Relaxed structures: La6CuSe5

Films of La6CuSe5 with (010) faces were cut to different thicknesses. Each has the bulk's composition, and bare surfaces. Indices refer to the conventional cell of the ordered crystal (C2/m). The in-plane lattice was held at the bulk's, and all atoms relaxed.

La6CuSe5 (C2/m), relaxed in r2SCAN+D4:
{"group": "C2/m", "cell": {"a": 7.469, "b": 12.918, "c": 7.459, "beta": 109.54}, "sites": [["Cu", "2a", 0, 0, 0], ["La", "4i", 0.2459, 0, 0.7521], ["La", "8j", 0.2457, 0.1643, 0.2459], ["Se", "2d", 0, 0.5, 0.5], ["Se", "4g", 0, 0.3342, 0], ["Se", "4h", 0, 0.1703, 0.5]]}

The (010) surface of La6CuSe5 (C2/m), 6.4 Å film, relaxed in r2SCAN:
12
Lattice="7.4813 -0.0002 0 -2.5051 7.0595 0 0 0 17.3028" pbc="T T F"
Se 0 0 6.466
Se 2.488 3.53 6.464
La 5.038 1.84 6.683
La -0.062 5.219 6.683
Se 3.741 0 8.651
La 1.172 1.816 8.651
Cu -1.253 3.53 8.651
La 3.804 5.243 8.651
La 5.038 1.84 10.62
La -0.062 5.219 10.62
Se 0 0 10.837
Se 2.488 3.53 10.838

The (010) surface of La6CuSe5 (C2/m), 6.4 Å film, relaxed in PBEsol:
12
Lattice="7.3648 -0.0002 0 -2.4661 6.9536 0 0 0 17.3028" pbc="T T F"
Se 0 0 6.477
Se 2.449 3.477 6.475
La 4.923 1.761 6.678
La -0.025 5.192 6.678
Se 3.682 0 8.651
La 1.164 1.782 8.651
Cu -1.233 3.477 8.651
La 3.735 5.171 8.651
La 4.923 1.761 10.625
La -0.025 5.192 10.625
Se 0 0 10.826
Se 2.449 3.477 10.828

The (010) surface of La6CuSe5 (C2/m), 12.7 Å film, relaxed in r2SCAN:
24
Lattice="7.4813 -0.0002 0 -2.5051 7.0595 0 0 0 23.6773" pbc="T T F"
Se 0 0 6.4
Se 2.488 3.53 6.386
La 5.011 1.803 6.625
La -0.035 5.256 6.625
La 1.177 1.821 8.531
Cu -1.253 3.53 8.49
La 3.799 5.238 8.531
Se 3.741 0 8.604
Se 0 0 10.726
La 5.014 1.818 10.739
La -0.038 5.242 10.739
Se 2.488 3.53 10.798
Se 3.741 0 12.88
La 1.215 1.712 12.938
La 3.761 5.347 12.938
Se -1.253 3.53 12.951
La 5.052 1.708 15.146
Se 2.488 3.53 15.073
La -0.075 5.351 15.146
Cu 0 0 15.187
La 1.218 1.727 17.053
La 3.759 5.333 17.053
Se 3.741 0 17.291
Se -1.253 3.53 17.277

The (010) surface of La6CuSe5 (C2/m), 12.7 Å film, relaxed in PBEsol:
24
Lattice="7.3648 -0.0002 0 -2.4661 6.9536 0 0 0 23.6773" pbc="T T F"
Se 2.449 3.477 6.449
Se 0 0 6.46
La 4.908 1.742 6.686
La -0.009 5.212 6.686
Cu -1.233 3.477 8.549
La 1.194 1.766 8.593
La 3.704 5.187 8.593
Se 3.682 0 8.664
Se 0 0 10.744
La 4.921 1.762 10.787
Se 2.449 3.477 10.798
La -0.022 5.191 10.787
Se 3.682 0 12.88
La 1.211 1.714 12.89
Se -1.233 3.477 12.933
La 3.688 5.239 12.89
Se 2.449 3.477 15.013
Cu 0 0 15.128
La 4.937 1.71 15.084
La -0.039 5.243 15.084
La 1.224 1.735 16.991
La 3.675 5.219 16.991
Se 3.682 0 17.229
Se -1.233 3.477 17.217

The (010) surface of La6CuSe5 (C2/m), 19.1 Å film, relaxed in r2SCAN:
36
Lattice="7.4813 -0.0002 0 -2.5051 7.0595 0 0 0 30.0517" pbc="T T F"
Se 0 0 6.34
Se 2.488 3.53 6.335
La 5.01 1.802 6.569
La -0.033 5.257 6.569
Cu -1.253 3.53 8.432
Se 3.741 0 8.549
La 1.175 1.816 8.481
La 3.801 5.243 8.481
Se 0 0 10.681
La 5.019 1.814 10.682
Se 2.488 3.53 10.732
La -0.043 5.245 10.682
Se 3.741 0 12.81
La 1.23 1.731 12.89
Se -1.253 3.53 12.884
La 3.747 5.328 12.89
Cu 0 0 15.026
La 5.008 1.73 15.026
Se 2.488 3.53 15.026
La -0.032 5.33 15.026
Se 3.741 0 17.242
La 1.23 1.731 17.162
Se -1.253 3.53 17.168
La 3.747 5.328 17.162
Se 2.488 3.53 19.319
Se 0 0 19.371
La 5.019 1.814 19.37
La -0.043 5.245 19.37
Se 3.741 0 21.502
La 1.175 1.816 21.571
Cu -1.253 3.53 21.62
La 3.801 5.243 21.571
La 5.01 1.802 23.483
La -0.033 5.257 23.483
Se 0 0 23.712
Se 2.488 3.53 23.717

The (010) surface of La6CuSe5 (C2/m), 19.1 Å film, relaxed in PBEsol:
36
Lattice="7.3648 -0.0002 0 -2.4661 6.9536 0 0 0 30.0517" pbc="T T F"
Se 0 0 6.457
Se 2.449 3.477 6.452
La 4.907 1.742 6.682
La -0.008 5.211 6.682
Cu -1.233 3.477 8.543
La 1.19 1.764 8.595
La 3.708 5.19 8.595
Se 3.682 0 8.662
Se 0 0 10.754
La 4.926 1.762 10.779
Se 2.449 3.477 10.783
La -0.028 5.191 10.779
Se 3.682 0 12.863
La 1.224 1.731 12.893
Se -1.233 3.477 12.921
La 3.674 5.222 12.893
Cu 0 0 15.026
La 4.9 1.728 15.026
Se 2.449 3.477 15.026
La -0.002 5.226 15.026
Se -1.233 3.477 17.13
Se 3.682 0 17.189
La 1.224 1.731 17.158
La 3.674 5.222 17.158
Se 0 0 19.298
La 4.926 1.762 19.273
Se 2.449 3.477 19.269
La -0.028 5.191 19.273
Se 3.682 0 21.39
La 1.19 1.764 21.457
Cu -1.233 3.477 21.509
La 3.708 5.19 21.457
La 4.907 1.742 23.37
La -0.008 5.211 23.37
Se 0 0 23.595
Se 2.449 3.477 23.6

The (010) surface of La6CuSe5 (C2/m), 19.1 Å film, relaxed in r2SCAN+D4:
36
Lattice="7.4592 -0.0006 0 -2.498 7.0391 0 0 0 30.0517" pbc="T T F"
Se 0 0 6.359
Se 2.481 3.519 6.354
La 4.993 1.794 6.586
La -0.032 5.244 6.586
La 1.173 1.81 8.502
Cu -1.249 3.52 8.453
La 3.788 5.229 8.502
Se 3.73 0 8.57
Se 0 0 10.695
La 5.004 1.808 10.697
Se 2.481 3.519 10.745
La -0.043 5.23 10.697
Se 3.73 0 12.818
La 1.227 1.728 12.896
Se -1.249 3.52 12.892
La 3.734 5.311 12.896
Cu 0 0 15.026
La 4.991 1.725 15.026
Se 2.481 3.519 15.026
La -0.03 5.314 15.026
Se 3.73 0 17.234
La 1.227 1.728 17.156
Se -1.249 3.52 17.16
La 3.734 5.311 17.156
Se 2.481 3.519 19.307
Se 0 0 19.357
La 5.004 1.808 19.354
La -0.043 5.23 19.354
Se 3.73 0 21.482
La 1.173 1.81 21.549
La 3.788 5.229 21.549
Cu -1.249 3.52 21.599
La 4.993 1.794 23.466
La -0.032 5.244 23.466
Se 0 0 23.693
Se 2.481 3.519 23.698
